Relaxed structures: Zn2SSe

One point defect at a time was put into Zn2SSe: Se vacancy; S-on-Se antisite. The perfect cell has 28 atoms. Its lattice was held, and the atoms relaxed.

A neutral Se vacancy in Zn2SSe (R3m), 28-atom cell, relaxed in PBEsol (GPAW):
{"group": "R3", "cell": {"a": 10.273, "c": 19.044}, "sites": [["S", "3a", 0, 0, 0.7294], ["S", "9b", 0.0487, 0.2405, 0.3992], ["S", "9b", 0.1482, 0.7154, 0.7315], ["Se", "9b", 0.0662, 0.2536, 0.8955], ["Se", "9b", 0.1387, 0.7286, 0.2307], ["Zn", "3a", 0, 0, 0.3854], ["Zn", "3a", 0, 0, 0.8522], ["Zn", "9b", 0.0496, 0.2366, 0.0231], ["Zn", "9b", 0.0592, 0.245, 0.5237], ["Zn", "9b", 0.1383, 0.7105, 0.3594], ["Zn", "9b", 0.1722, 0.1394, 0.1871]]}
